Relaxed structures: Nb3In

The crystal structure of Nb3In was changed from P4/mmm to Cmcm or Cmmm. The composition was held, and the atoms and the lattice relaxed within each structure's symmetry.

Nb3In (P4/mmm), relaxed in MS-B86bl (VASP):
{"group": "P4/mmm", "cell": {"a": 3.427, "c": 6.366}, "sites": [["In", "1b", 0, 0, 0.5], ["Nb", "1a", 0, 0, 0], ["Nb", "2h", 0.5, 0.5, 0.2294]]}

Nb3In (Cmcm), relaxed in r2SCAN (our DFT code):
{"group": "Cmcm", "cell": {"a": 6.374, "b": 9.781, "c": 4.809}, "sites": [["In", "4c", 0, 0.3511, 0.25], ["Nb", "4c", 0, 0.1317, 0.75], ["Nb", "8g", 0.2457, 0.1061, 0.25]]}

Nb3In (Cmcm), relaxed in PBEsol (our DFT code):
{"group": "Cmcm", "cell": {"a": 6.313, "b": 9.684, "c": 4.775}, "sites": [["In", "4c", 0, 0.3515, 0.25], ["Nb", "4c", 0, 0.1316, 0.75], ["Nb", "8g", 0.2457, 0.1058, 0.25]]}

Nb3In (Cmmm), relaxed in MS-B86bl (VASP):
{"group": "Cmmm", "cell": {"a": 3.465, "b": 4.612, "c": 9.377}, "sites": [["In", "2d", 0, 0, 0.5], ["Nb", "2a", 0, 0, 0], ["Nb", "4l", 0, 0.5, 0.2427]]}
